Relaxed structures from a DFT study of Pt on Ga's site in ZnInGaO4 (R3m)

They can include metastable forms and reference structures, such as a clean host or a free molecule. Learned potentials proposed many of the starting structures, and made any amorphous part.

A periodic cell (Ga8In9O36PtZn9, charge +1, atomic moments summing to 1.9 μB), relaxed in r2SCAN:
63
Lattice="-4.966 -8.6013 0 4.966 -8.6013 0 -1.6553 -4.7785 8.5883" pbc="T T T"
Zn 1.638 -8.6 0.001
Zn 3.287 -5.744 0
Zn -0.002 -0.015 0.004
O 1.663 -12.442 0.515
O -0.032 -15.306 0.565
O -1.679 -12.439 0.561
O -3.317 -9.571 0.563
O -0.014 -9.551 0.561
O 3.294 -9.546 0.566
O -1.657 -6.714 0.573
O 1.631 -6.691 0.56
O 0.003 -3.834 0.574
O -0.069 -11.438 2.438
O -0.002 -17.211 2.514
Ga -0.061 -15.328 2.539
O 1.632 -14.443 2.457
O -1.678 -14.347 2.515
Ga -1.699 -12.452 2.53
Pt 1.678 -12.446 2.543
O -3.31 -11.47 2.528
O 3.384 -11.41 2.471
Ga -3.318 -9.566 2.53
Ga -0.007 -9.518 2.528
Ga 3.305 -9.503 2.539
O -1.665 -8.617 2.531
O 1.648 -8.593 2.513
Ga -1.625 -6.729 2.535
Ga 1.639 -6.693 2.529
O -0.005 -5.743 2.528
Ga 0.041 -3.846 2.536
O -1.667 -18.172 4.482
O -3.318 -15.298 4.483
O -0.001 -15.288 4.482
O -4.989 -12.42 4.477
O -1.64 -12.424 4.472
O 1.657 -12.435 4.547
O -3.326 -9.559 4.478
O 0.001 -9.585 4.471
O -1.682 -6.684 4.476
In -3.317 -11.466 5.539
In -1.668 -8.611 5.535
In -0.012 -5.737 5.546
In -0.006 -17.208 5.553
In 1.646 -14.368 5.612
In -1.664 -14.338 5.552
In -0.031 -11.458 5.608
In 3.327 -11.459 5.608
In 1.645 -8.606 5.554
O -1.661 -16.252 6.615
O -3.322 -13.374 6.598
O -0.01 -13.382 6.622
O -4.962 -10.508 6.627
O -1.683 -10.505 6.618
O 1.646 -10.519 6.621
O -3.319 -7.665 6.626
O -0.02 -7.653 6.597
O -1.663 -4.783 6.624
Zn -1.698 -16.238 8.576
Zn -3.327 -13.395 8.563
Zn -4.978 -10.574 8.581
Zn -1.678 -10.517 8.58
Zn -0.011 -7.653 8.563
Zn -3.277 -7.625 8.579

A periodic cell (Ga8In9O36PtZn9, charge +3), relaxed in r2SCAN:
63
Lattice="-4.966 -8.6013 0 4.966 -8.6013 0 -1.6553 -4.7785 8.5883" pbc="T T T"
Zn 1.66 -8.632 0.014
Zn -1.683 -8.495 0.019
Zn 0.066 -5.719 0.032
Zn -0.015 -0.036 0.005
O -0.049 -15.33 0.528
O 1.559 -12.343 0.534
O 1.732 -6.721 0.503
O -1.656 -6.562 0.548
O -1.662 -12.393 0.563
O -3.303 -9.511 0.568
O -0.031 -9.532 0.578
O 0.002 -3.767 0.605
O 3.312 -9.725 0.692
O 1.518 -14.299 2.315
O 0.191 -5.782 2.445
O 0.011 -17.147 2.528
Ga -0.078 -15.272 2.53
O -1.655 -14.282 2.492
Pt 1.537 -12.344 2.519
O -3.295 -11.405 2.498
O -0.103 -11.365 2.51
Ga -3.276 -9.477 2.531
Ga -0.06 -9.392 2.538
Ga 3.319 -9.391 2.534
O 1.65 -8.566 2.494
O -1.673 -8.431 2.486
Ga 1.743 -6.701 2.525
Ga -1.599 -6.456 2.535
Ga -1.717 -12.401 2.561
O -1.662 -4.296 2.589
Ga 0.167 -3.904 2.57
O 3.302 -9.721 4.355
O -3.272 -15.295 4.496
O 0.005 -15.261 4.463
O -4.936 -12.374 4.491
O -1.645 -12.389 4.497
O 1.545 -12.371 4.489
O -3.29 -9.531 4.47
O -0.024 -9.541 4.459
O -1.675 -6.578 4.459
In 0 -17.201 5.477
In 1.641 -8.6 5.518
In -1.659 -8.542 5.513
In -1.654 -14.314 5.565
In 1.633 -14.333 5.59
In 3.316 -11.488 5.619
In -3.301 -11.424 5.595
In 0.016 -5.711 5.566
In -0.049 -11.425 5.658
O -1.647 -16.286 6.556
O 0.004 -13.381 6.644
O -3.31 -13.346 6.636
O -4.992 -10.462 6.613
O 1.668 -10.482 6.589
O -3.331 -7.647 6.603
O -0.011 -7.621 6.607
O -1.69 -4.772 6.629
O -1.666 -10.441 6.65
Zn -1.775 -16.149 8.479
Zn -3.291 -7.733 8.513
Zn -3.296 -19.072 8.559
Zn -0.053 -19.126 8.561
Zn -4.976 -16.176 8.566

A periodic cell (Ga8In9O36PtZn9, charge -1), relaxed in r2SCAN:
63
Lattice="-4.966 -8.6013 0 4.966 -8.6013 0 -1.6553 -4.7785 8.5883" pbc="T T T"
Zn -3.301 -11.466 0.009
Zn -1.657 -8.615 0.009
Zn -3.354 -5.844 0.001
Zn -1.586 -2.78 0.003
Zn 0.083 -11.518 0.163
O -0.101 -15.304 0.506
O -1.666 -12.453 0.52
O 1.831 -12.53 0.465
O 0.017 -9.537 0.52
O 3.267 -9.469 0.508
O -1.64 -6.699 0.538
O 1.61 -6.665 0.546
O 0.013 -3.834 0.539
O -3.325 -9.553 0.559
O -0.016 -17.196 2.498
Ga -0.135 -15.327 2.538
O 1.514 -14.607 2.457
O -1.716 -14.328 2.51
Pt 2.093 -12.679 2.495
Ga -1.677 -12.409 2.508
O -3.336 -11.466 2.497
O -0.14 -11.388 2.469
O 3.473 -11.215 2.464
Ga -3.322 -9.552 2.53
Ga -0.027 -9.547 2.508
Ga 3.271 -9.426 2.539
O -1.672 -8.583 2.495
O 1.617 -8.555 2.51
Ga -1.671 -6.65 2.517
Ga 1.622 -6.672 2.536
O 0.017 -5.745 2.547
Ga -0.042 -3.831 2.518
O -1.671 -18.097 4.524
O -3.297 -15.302 4.52
O -0.06 -15.311 4.523
O -1.675 -12.456 4.474
O 1.801 -12.51 4.506
O -4.958 -12.42 4.478
O -3.328 -9.548 4.478
O 0.015 -9.527 4.475
O -1.66 -6.701 4.476
In 0.019 -11.482 5.396
In -3.301 -11.471 5.532
In -1.65 -8.608 5.533
In -0.002 -5.736 5.526
In -0.01 -17.199 5.603
In 1.659 -14.366 5.564
In -1.666 -14.345 5.613
In 3.339 -11.459 5.562
In 1.657 -8.589 5.613
O -3.328 -13.37 6.623
O 0.015 -13.338 6.565
O -4.956 -10.53 6.616
O -1.638 -10.523 6.565
O 1.626 -10.549 6.563
O -3.294 -7.647 6.616
O -0.017 -7.638 6.624
O -1.628 -4.795 6.614
O -1.645 -16.254 6.72
Zn -0.031 -13.323 8.532
Zn -1.684 -10.498 8.533
Zn 1.589 -10.518 8.53
Zn 3.303 -13.38 8.569

A periodic cell (Ga8In9O36PtZn9, atomic moments summing to 0.9 μB), relaxed in r2SCAN:
63
Lattice="-4.966 -8.6013 0 4.966 -8.6013 0 -1.6553 -4.7785 8.5883" pbc="T T T"
Zn 0.052 -11.503 0.059
O -0.078 -15.303 0.527
O 1.786 -12.501 0.481
O -1.65 -12.435 0.544
O 0.01 -9.562 0.545
O 3.278 -9.481 0.528
O -3.32 -9.559 0.555
O -1.665 -6.711 0.559
O 1.598 -6.662 0.55
O 0.016 -3.811 0.555
O -0.003 -11.47 2.446
O 0.004 -17.205 2.503
Ga -0.111 -15.336 2.533
O 1.54 -14.554 2.495
O -1.708 -14.342 2.503
Pt 1.892 -12.556 2.511
Ga -1.638 -12.439 2.516
O -3.28 -11.467 2.513
O 3.451 -11.26 2.476
Ga -3.31 -9.56 2.524
Ga 0.019 -9.567 2.517
Ga 3.294 -9.44 2.533
O -1.645 -8.631 2.507
O 1.633 -8.556 2.512
Ga -1.67 -6.725 2.521
Ga 1.6 -6.66 2.526
O -0.041 -5.713 2.52
Ga 0.025 -3.797 2.52
O -1.673 -18.113 4.505
O -3.326 -15.283 4.488
O -0.055 -15.304 4.508
O 1.75 -12.476 4.524
O -4.964 -12.413 4.467
O -1.636 -12.432 4.467
O -3.324 -9.551 4.475
O 0.01 -9.574 4.468
O -1.665 -6.703 4.467
In -3.303 -11.47 5.526
In 0.007 -11.476 5.52
In -1.654 -8.612 5.53
In -0.009 -5.729 5.535
In -0.011 -17.2 5.576
In 1.648 -14.368 5.563
In -1.671 -14.34 5.578
In 3.336 -11.45 5.572
In 1.652 -8.589 5.571
O -3.32 -13.368 6.611
O 0.003 -13.364 6.591
O -4.955 -10.519 6.612
O -1.659 -10.514 6.593
O 1.64 -10.525 6.592
O -3.302 -7.652 6.612
O -0.015 -7.645 6.604
O -1.644 -4.788 6.604
O -1.659 -16.248 6.668
Zn -4.946 -16.244 8.573
Zn -3.309 -13.403 8.581
Zn -0.03 -13.338 8.556
Zn -5.006 -10.608 8.573
Zn -1.703 -10.489 8.559
Zn 1.601 -10.514 8.559
Zn -3.246 -7.563 8.575
Zn -1.658 -4.779 8.564

A periodic cell (Ga8In9O36PtZn9, charge +2, atomic moments summing to 0.9 μB), relaxed in r2SCAN:
63
Lattice="-4.966 -8.6013 0 4.966 -8.6013 0 -1.6553 -4.7785 8.5883" pbc="T T T"
Zn -1.637 -14.305 0.008
Zn -3.318 -11.466 0.014
Zn 3.266 -11.462 0.01
Zn 1.642 -8.528 -0.001
Zn -0.026 -5.699 0.009
Zn -0.015 -0.043 0
O 1.613 -12.583 0.529
O 3.266 -9.55 0.542
O 0.015 -9.542 0.548
O -0.017 -15.329 0.583
O -1.614 -12.38 0.585
O -3.309 -9.55 0.563
O -1.645 -6.718 0.587
O 1.65 -6.623 0.554
O -0.042 -3.781 0.593
O 3.161 -11.406 2.444
O -0.034 -17.266 2.516
Ga -0.091 -15.392 2.545
O 1.674 -14.576 2.509
O -1.64 -14.305 2.506
Pt 1.599 -12.658 2.519
Ga -1.642 -12.395 2.53
O -3.32 -11.478 2.516
O 0.115 -11.351 2.481
Ga -3.315 -9.573 2.53
Ga 0.048 -9.471 2.55
Ga 3.243 -9.507 2.528
O -1.636 -8.652 2.512
O 1.652 -8.509 2.493
Ga 1.658 -6.614 2.534
O -0.012 -5.719 2.509
Ga -0.031 -3.813 2.534
Ga -1.558 -6.789 2.565
O -5.028 -12.396 4.449
O -1.697 -18.175 4.473
O -3.313 -15.259 4.484
O 0 -15.299 4.473
O 1.627 -12.539 4.505
O -1.602 -12.379 4.451
O 0.017 -9.557 4.499
O -3.308 -9.547 4.473
O -1.661 -6.702 4.498
In -0.016 -17.227 5.524
In -1.659 -14.317 5.537
In -3.314 -11.458 5.506
In 3.296 -11.466 5.574
In -0.02 -11.443 5.623
In -1.661 -8.613 5.577
In 1.65 -8.579 5.568
In -0.007 -5.726 5.56
In 1.641 -14.401 5.654
O -1.642 -16.238 6.602
O -0.015 -13.371 6.62
O -3.318 -13.347 6.589
O -4.971 -10.529 6.59
O -1.688 -10.507 6.638
O 1.658 -10.52 6.624
O -3.348 -7.69 6.646
O -0.009 -7.642 6.636
O -1.672 -4.776 6.622
Zn -1.66 -16.206 8.54
Zn -4.968 -10.69 8.508
Zn -3.313 -13.404 8.554

A periodic cell (Ga8In9O36PtZn9, charge +1, atomic moments summing to 1.8 μB), relaxed in r2SCAN:
63
Lattice="-4.966 -8.6013 0 4.966 -8.6013 0 -1.6553 -4.7785 8.5883" pbc="T T T"
Zn 1.618 -8.58 0
Zn 3.253 -5.757 -0.001
Zn -0.007 -0.023 0.009
Zn 0.036 -11.516 0.075
O 1.818 -12.544 0.535
O -0.052 -15.303 0.554
O -1.667 -12.453 0.551
O -3.325 -9.58 0.572
O -0.007 -9.573 0.552
O 3.268 -9.542 0.552
O -1.68 -6.725 0.599
O 1.594 -6.681 0.567
O -0.001 -3.822 0.597
O 0.027 -11.507 2.379
O -0.011 -17.22 2.502
O 1.521 -14.533 2.538
O -1.718 -14.359 2.508
Pt 1.927 -12.608 2.518
Ga -1.636 -12.459 2.525
O -3.279 -11.488 2.541
O 3.392 -11.293 2.53
Ga -3.316 -9.581 2.537
Ga 0.015 -9.591 2.527
O -1.648 -8.654 2.535
O 1.622 -8.574 2.511
Ga -1.656 -6.759 2.549
Ga 1.594 -6.68 2.549
O -0.043 -5.732 2.543
Ga 0.037 -3.821 2.548
Ga -0.135 -15.354 2.558
Ga 3.277 -9.447 2.555
O -1.682 -18.144 4.515
O -3.327 -15.307 4.51
O -0.049 -15.315 4.518
O 1.756 -12.504 4.5
O -4.986 -12.428 4.482
O -1.612 -12.448 4.471
O -3.335 -9.566 4.481
O 0.017 -9.622 4.471
O -1.686 -6.71 4.483
In -3.297 -11.486 5.519
In -1.654 -8.644 5.521
In -0.017 -17.221 5.575
In -1.671 -14.359 5.597
In 1.644 -14.392 5.609
In -0.006 -11.492 5.568
In 3.336 -11.468 5.607
In 1.647 -8.614 5.593
In -0.015 -5.75 5.557
O -3.324 -13.377 6.616
O 0.009 -13.384 6.616
O 1.643 -10.557 6.614
O -4.949 -10.534 6.614
O -1.673 -10.529 6.614
O -3.306 -7.687 6.612
O -0.03 -7.672 6.611
O -1.659 -4.802 6.633
O -1.65 -16.276 6.687
Zn -4.991 -10.655 8.542
Zn -3.219 -7.591 8.543
Zn -3.32 -13.418 8.586
Zn -1.707 -10.508 8.579
Zn 0.009 -7.662 8.579

A periodic cell (Ga8In9O36PtZn9, atomic moments summing to 0.9 μB), relaxed in r2SCAN:
63
Lattice="-4.966 -8.6013 0 4.966 -8.6013 0 -1.6553 -4.7785 8.5883" pbc="T T T"
Zn -3.304 -11.463 0
Zn -1.66 -8.615 0.001
Zn 0.056 -11.506 0.155
O -0.058 -15.28 0.527
O -1.677 -12.454 0.512
O 1.857 -12.538 0.516
O 0.011 -9.529 0.511
O 3.27 -9.512 0.526
O 1.612 -6.667 0.545
O -3.328 -9.55 0.561
O -1.658 -6.692 0.561
O -0.001 -3.825 0.56
O -0.129 -11.396 2.424
O -0.027 -17.191 2.496
Ga -0.145 -15.32 2.543
O 1.518 -14.552 2.515
O -1.719 -14.325 2.497
Pt 2.08 -12.687 2.496
Ga -1.671 -12.407 2.505
O -3.329 -11.464 2.504
O 3.414 -11.251 2.51
Ga -3.324 -9.552 2.522
Ga -0.024 -9.556 2.505
Ga 3.259 -9.428 2.542
O -1.67 -8.592 2.504
O 1.613 -8.554 2.498
Ga -1.649 -6.684 2.524
Ga 1.62 -6.671 2.539
O 0.009 -5.74 2.545
Ga -0.01 -3.83 2.523
O -1.679 -18.111 4.514
O -3.297 -15.3 4.519
O -0.053 -15.296 4.514
O -1.659 -12.451 4.471
O 1.814 -12.512 4.473
O -4.976 -12.415 4.471
O -3.332 -9.546 4.465
O 0.02 -9.544 4.472
O -1.67 -6.688 4.472
In 0.008 -11.476 5.434
In -3.299 -11.469 5.513
In -1.649 -8.613 5.515
In -0.003 -5.732 5.534
In -0.013 -17.196 5.573
In 1.659 -14.37 5.587
In -1.666 -14.34 5.617
In 3.345 -11.454 5.582
In 1.653 -8.59 5.617
O -3.331 -13.359 6.617
O 0.028 -13.34 6.57
O 1.635 -10.559 6.568
O -4.948 -10.515 6.599
O -1.651 -10.517 6.573
O -3.299 -7.659 6.598
O -0.029 -7.637 6.616
O -1.642 -4.786 6.625
O -1.634 -16.26 6.716
Zn -0.028 -13.328 8.543
Zn -4.986 -10.634 8.534
Zn -1.681 -10.5 8.538
Zn 1.595 -10.519 8.542
Zn -3.215 -7.568 8.536
Zn 3.301 -13.377 8.584

A periodic cell (Ga24In25O100PtZn25, charge +1, atomic moments summing to 1.8 μB), relaxed in r2SCAN:
175
Lattice="-8.2766 -4.7785 8.5883 0 9.557 8.5883 -8.2766 4.7785 -8.5883" pbc="T T T"
Ga -9.929 3.825 -6.061
Ga -6.625 3.825 -6.061
O -8.277 4.778 -6.073
Ga -8.277 6.686 -6.061
O -9.931 3.825 -4.106
O -6.626 3.825 -4.107
O -8.278 6.688 -4.107
In -13.246 1.91 -3.035
In -9.935 1.913 -3.038
In -6.622 1.914 -3.038
In -3.311 1.911 -3.034
In -11.588 4.777 -3.037
In -8.278 4.779 -3.037
In -4.968 4.777 -3.039
In -9.931 7.647 -3.037
In -6.624 7.647 -3.039
In -8.277 10.516 -3.035
O -11.588 2.867 -1.975
O -8.279 2.867 -1.969
O -4.97 2.87 -1.973
O -9.933 5.735 -1.967
O -6.622 5.736 -1.971
O -8.277 8.601 -1.974
Zn -8.279 2.808 -0.016
Zn -11.601 2.859 -0.014
Zn -4.956 2.861 -0.014
Zn -9.978 5.761 -0.013
Zn -6.571 5.766 -0.018
Zn -8.276 8.617 -0.014
O -8.267 4.774 0.51
O -13.25 1.908 0.56
O -9.951 1.897 0.564
O -6.606 1.899 0.568
O -3.307 1.909 0.561
O -11.606 4.769 0.564
O -4.949 4.772 0.569
O -9.933 7.667 0.564
O -6.619 7.668 0.564
O -8.277 10.521 0.56
O -10.006 5.775 2.448
Ga -11.598 -0.966 2.529
Ga -8.277 -0.965 2.53
Ga -4.956 -0.965 2.53
O -13.246 -0.004 2.515
O -9.941 -0.023 2.514
O -6.614 -0.023 2.515
O -3.307 -0.004 2.515
Ga -13.262 1.901 2.528
Ga -9.987 1.865 2.535
Ga -6.573 1.866 2.534
Ga -3.292 1.9 2.528
O -8.286 2.769 2.46
O -14.903 2.866 2.515
O -11.605 2.857 2.513
O -4.951 2.858 2.515
O -1.651 2.866 2.515
Ga -14.911 4.773 2.529
Ga -11.647 4.757 2.534
Pt -8.262 4.771 2.528
Ga -4.903 4.758 2.534
Ga -1.643 4.774 2.53
O -13.264 5.737 2.516
O -3.287 5.739 2.514
O -6.539 5.791 2.47
Ga -13.249 7.649 2.53
Ga -9.943 7.707 2.534
Ga -6.609 7.715 2.535
Ga -3.304 7.65 2.53
O -11.6 8.618 2.517
O -8.277 8.621 2.512
O -4.951 8.62 2.513
Ga -11.59 10.526 2.529
Ga -8.277 10.534 2.528
Ga -4.963 10.526 2.529
O -9.933 11.474 2.515
O -6.62 11.473 2.515
O -11.593 -0.956 4.482
O -8.279 -0.955 4.479
O -4.963 -0.957 4.481
O -13.245 1.911 4.48
O -9.928 1.916 4.476
O -6.632 1.917 4.473
O -3.309 1.91 4.48
O -14.901 4.776 4.48
O -11.575 4.782 4.474
O -8.271 4.774 4.524
O -4.974 4.783 4.474
O -1.653 4.776 4.481
O -13.245 7.646 4.479
O -9.929 7.632 4.474
O -6.624 7.641 4.477
O -3.313 7.647 4.479
O -11.587 10.516 4.48
O -8.278 10.515 4.48
O -4.969 10.518 4.482
In -4.965 2.866 5.549
In -13.251 5.738 5.549
In -11.595 8.607 5.549
In -8.278 -2.871 5.552
In -9.936 -0.01 5.553
In -6.621 -0.01 5.55
In -8.277 2.837 5.599
In -11.591 2.866 5.553
In -9.956 5.747 5.596
In -6.596 5.748 5.597
In -3.302 5.738 5.551
In -14.903 8.604 5.552
In -8.278 8.604 5.554
In -4.96 8.609 5.553
In -1.653 8.604 5.552
O -9.933 -1.915 6.611
O -6.624 -1.914 6.611
O -8.277 0.939 6.621
O -11.585 0.958 6.611
O -4.972 0.958 6.607
O -13.239 3.827 6.608
O -9.928 3.825 6.616
O -6.623 3.823 6.617
O -3.315 3.826 6.607
O -14.901 6.693 6.61
O -11.601 6.698 6.618
O -8.277 6.684 6.615
O -4.953 6.698 6.62
O -1.654 6.693 6.611
O -13.246 9.558 6.61
O -9.935 9.551 6.608
O -6.622 9.554 6.612
O -3.309 9.559 6.612
Zn -9.929 -1.916 8.578
Zn -6.627 -1.916 8.578
Zn -8.276 0.948 8.591
Zn -11.57 0.958 8.578
Zn -4.98 0.958 8.574
Zn -13.232 3.839 8.576
Zn -9.933 3.822 8.592
Zn -6.619 3.821 8.593
Zn -3.319 3.834 8.573
Zn -14.9 6.697 8.577
Zn -11.594 6.693 8.589
Zn -8.277 6.69 8.592
Zn -4.959 6.692 8.591
Zn -1.654 6.697 8.578
Zn -9.941 9.539 8.576
Zn -6.615 9.54 8.579
Zn -13.25 9.555 8.577
Zn -3.305 9.556 8.578
O -8.278 -2.869 9.147
O -9.929 -0.007 9.149
O -6.621 -0.006 9.149
O -11.591 2.866 9.148
O -8.277 2.864 9.142
O -4.961 2.865 9.149
O -13.248 5.742 9.148
O -9.936 5.736 9.142
O -6.619 5.736 9.142
O -3.306 5.737 9.149
O -14.902 8.604 9.147
O -11.597 8.602 9.148
O -8.278 8.604 9.148
O -4.958 8.601 9.149
O -1.654 8.604 9.147
O -8.276 0.957 11.097
Ga -8.276 2.867 11.117
O -9.929 3.824 11.092
O -6.623 3.823 11.092
Ga -9.931 5.734 11.117
Ga -6.621 5.733 11.117
O -11.585 6.688 11.098
O -8.276 6.686 11.092
O -4.968 6.688 11.098
O -8.278 2.867 13.066
O -9.935 5.735 13.066
O -6.622 5.736 13.066
O -8.278 4.779 15.199
Zn -8.277 4.779 17.166

A periodic cell (Ga24In25O100PtZn25, charge -1), relaxed in r2SCAN:
175
Lattice="-8.2766 -4.7785 8.5883 0 9.557 8.5883 -8.2766 4.7785 -8.5883" pbc="T T T"
Ga -9.937 3.835 -6.054
Ga -6.632 3.831 -6.057
O -8.283 4.784 -6.084
Ga -8.288 6.691 -6.054
O -9.93 3.841 -4.097
O -6.639 3.835 -4.101
O -8.29 6.682 -4.097
In -13.247 1.912 -3.054
In -8.278 10.519 -3.053
In -9.94 1.916 -3.042
In -6.63 1.922 -3.026
In -3.32 1.919 -3.033
In -11.575 4.783 -2.994
In -8.28 4.782 -2.984
In -4.977 4.784 -3.027
In -9.928 7.635 -2.994
In -6.628 7.653 -3.042
O -8.293 2.848 -1.969
O -11.604 2.856 -1.992
O -4.971 2.873 -1.971
O -6.611 5.761 -1.969
O -8.274 8.624 -1.992
O -9.913 5.725 -1.893
Zn -6.619 -0.006 0.009
Zn -3.314 0.004 -0.01
Zn -8.314 2.755 0.008
Zn -11.635 2.853 -0.027
Zn -4.967 2.87 0
Zn -6.541 5.825 0.008
Zn -8.287 8.652 -0.026
Zn -9.848 5.688 0.151
O -10.023 1.862 0.516
O -3.3 1.907 0.548
O -11.602 4.746 0.515
O -8.094 4.675 0.475
O -9.91 7.678 0.515
O -6.623 7.75 0.516
O -13.287 1.896 0.552
O -6.598 1.895 0.553
O -4.938 4.771 0.553
O -8.285 10.562 0.552
O -10.079 5.821 2.446
Ga -11.609 -0.975 2.524
Ga -8.278 -0.951 2.525
Ga -4.971 -0.948 2.529
O -13.252 -0.002 2.51
O -9.965 -0.046 2.503
O -6.622 0.001 2.505
O -3.311 0 2.507
Ga -10.062 1.847 2.528
Ga -13.278 1.91 2.526
Ga -6.628 1.949 2.524
Ga -3.296 1.905 2.533
O -8.409 2.596 2.463
O -4.919 2.843 2.529
O -14.921 2.873 2.516
O -11.646 2.867 2.502
O -1.654 2.87 2.507
Pt -7.839 4.528 2.499
Ga -14.905 4.783 2.523
Ga -11.594 4.793 2.5
Ga -4.999 4.77 2.524
Ga -1.662 4.781 2.529
O -13.266 5.734 2.5
O -3.309 5.738 2.505
O -6.451 5.987 2.467
Ga -13.236 7.643 2.52
Ga -9.946 7.648 2.5
Ga -3.314 7.647 2.525
Ga -6.629 7.793 2.528
O -11.597 8.624 2.5
O -8.304 8.655 2.502
O -4.941 8.656 2.503
Ga -11.594 10.519 2.523
Ga -8.292 10.548 2.526
Ga -4.959 10.545 2.524
O -9.947 11.488 2.516
O -6.622 11.481 2.51
O -11.609 -0.956 4.481
O -8.286 -0.95 4.475
O -4.957 -0.952 4.477
O -13.26 1.909 4.478
O -9.985 1.887 4.501
O -6.615 1.905 4.478
O -3.281 1.896 4.503
O -8.129 4.695 4.506
O -14.898 4.784 4.474
O -11.594 4.755 4.47
O -4.955 4.779 4.479
O -1.653 4.771 4.477
O -13.243 7.647 4.467
O -9.913 7.667 4.47
O -6.625 7.709 4.502
O -3.319 7.654 4.475
O -11.59 10.512 4.474
O -8.281 10.533 4.479
O -4.975 10.535 4.482
In -9.898 5.717 5.422
In -8.281 -2.865 5.542
In -6.616 -0.004 5.535
In -4.96 2.865 5.537
In -13.231 5.736 5.537
In -3.303 5.735 5.536
In -14.897 8.602 5.543
In -11.581 8.593 5.536
In -1.657 8.607 5.542
In -9.948 -0.003 5.557
In -8.269 2.833 5.568
In -11.595 2.865 5.559
In -6.586 5.749 5.566
In -8.277 8.612 5.56
In -4.97 8.621 5.558
O -9.934 -1.911 6.608
O -6.629 -1.914 6.6
O -8.277 0.937 6.614
O -11.6 0.955 6.628
O -4.973 0.955 6.609
O -13.24 3.833 6.603
O -9.915 3.845 6.584
O -6.593 3.809 6.63
O -3.312 3.833 6.609
O -14.894 6.693 6.598
O -11.557 6.674 6.574
O -8.285 6.667 6.584
O -4.949 6.703 6.614
O -1.655 6.701 6.601
O -13.242 9.554 6.598
O -9.938 9.553 6.603
O -6.625 9.573 6.629
O -3.31 9.562 6.608
Zn -11.577 6.685 8.537
Zn -9.936 -1.909 8.578
Zn -6.642 -1.908 8.569
Zn -11.578 0.961 8.597
Zn -8.275 0.958 8.581
Zn -4.96 0.953 8.576
Zn -9.93 3.835 8.554
Zn -6.613 3.82 8.581
Zn -3.305 3.821 8.576
Zn -13.228 3.865 8.569
Zn -14.899 6.706 8.567
Zn -8.284 6.686 8.554
Zn -4.966 6.69 8.581
Zn -1.668 6.709 8.57
Zn -9.96 9.525 8.569
Zn -13.254 9.553 8.567
O -8.286 -2.867 9.143
O -9.922 -0.001 9.145
O -6.628 -0.003 9.139
O -11.585 2.884 9.139
O -8.282 2.872 9.138
O -4.959 2.864 9.144
O -9.933 5.737 9.142
O -6.627 5.739 9.138
O -3.31 5.744 9.139
O -13.238 5.775 9.135
O -14.91 8.61 9.142
O -11.619 8.579 9.135
O -8.288 8.594 9.139
O -4.959 8.596 9.145
O -1.659 8.613 9.143
O -8.281 0.962 11.097
Ga -8.278 2.871 11.107
O -9.931 3.825 11.099
O -6.621 3.824 11.087
Ga -9.928 5.734 11.111
Ga -6.624 5.736 11.108
O -11.578 6.687 11.105
O -8.277 6.69 11.099
O -4.972 6.694 11.097
O -8.277 2.874 13.058
O -9.937 5.739 13.064
O -6.626 5.733 13.058
O -8.278 4.781 15.193
Zn -8.283 4.784 17.163
